Relaxed structures: TiPdGe

In TiPdGe, every Ti atom was replaced by Si, Mo, Ta or W. Each began in the structure of TiPdGe, and the atoms and the lattice relaxed within its symmetry.

TaPdGe (P-62m), relaxed in PBE (GPAW):
{"group": "P-62m", "cell": {"a": 6.581, "c": 3.864}, "sites": [["Ge", "1a", 0, 0, 0], ["Ge", "2d", "1/3", "2/3", 0.5], ["Pd", "3g", 0, 0.7426, 0.5], ["Ta", "3f", 0, 0.4133, 0]]}

WPdGe (P-62m), held on the lattice of TiPdGe, relaxed in PBE (GPAW):
{"group": "P-62m", "cell": {"a": 6.647, "c": 3.728}, "sites": [["Ge", "1a", 0, 0, 0], ["Ge", "2d", "1/3", "2/3", 0.5], ["Pd", "3g", 0, 0.74, 0.5], ["W", "3f", 0, 0.4078, 0]]}
